LiCuZr4S8 (F-43m)

This crystal was built from LiTi2S4 (Fd-3m) by replacing 50% of the Li by Cu in an ordered pattern, then replacing Ti by Zr.

Method
GPAW relaxed the cell in PBE, with GPAW's PBE PAW data sets, plane waves to 550 eV, Gaussian smearing of 0.1 eV. A copy was also relaxed with the machine-learned potential SevenNet-l3i5 and PBEsol (our DFT code).

Computing times, on virtual CPUs of a shared Intel Xeon (Granite Rapids) server
Method | k-points | One run
PBE (GPAW) | 5×5×5 | not given
PBEsol (our DFT code) | 5×5×5 | 16 s on 1 CPU
r2SCAN (our DFT code) | 5×5×5 | 31 s on 1 CPU
SevenNet-l3i5 | n/a | under 1 s on 1 CPU
One run is the wall time to compute the 14-atom cell from scratch, at fixed geometry with those k-points, plus any analysis of its bands, orbitals and charges, which differs between methods.

The density of states is a broadened average over interpolated bands, and can be 20% or more from the value at the Fermi level itself. The orbitals' densities at the program's own Fermi level add up to more than the PBE density of states. Two such values in three are over 10% too low, and some by half. The formation energy's elemental references include the S8 molecule.

Structure
The crystal is cubic (F-43m). Its primitive cell in extended XYZ format, in Å:
14
Lattice="0 6.4369 3.7164 0 0 7.4327 6.0688 2.1456 3.7164" pbc="T T T"
Cu 1.517 2.146 3.716
Li 0 0 0
S 5.278 4.383 11.149
S 2.373 6.437 11.149
S 5.278 7.464 12.928
S 2.289 6.4 7.433
S 2.289 3.237 9.259
S 5.271 4.291 7.433
S 5.278 7.464 9.37
S 2.289 3.237 5.607
Zr 3.788 2.161 7.433
Zr 0.775 4.291 7.433
Zr 3.788 5.356 9.278
Zr 3.788 5.356 5.588

Properties
Property | Method and value
Formation energy (eV/atom) | PBE gives −1.475, SevenNet-l3i5 gives −1.427, PBEsol gives −1.509
Volume per atom (Å³) | PBE gives 20.74, SevenNet-l3i5 gives 20.87, PBEsol gives 19.91
Bulk modulus (GPa) | SevenNet-l3i5 gives 74
Density of states within 0.4 eV of E_F (states/eV per atom) | PBE gives 0.38, PBEsol gives 0.37

It has no band gap in PBE, and the states at the Fermi level are mainly Zr d. The tight-binding model GFN1-xTB disagrees on the density of states within 0.4 eV of E_F, giving 0.83 states/eV per atom.

Stability
At 0 K, SevenNet-l3i5 finds no imaginary vibration at the zone centre.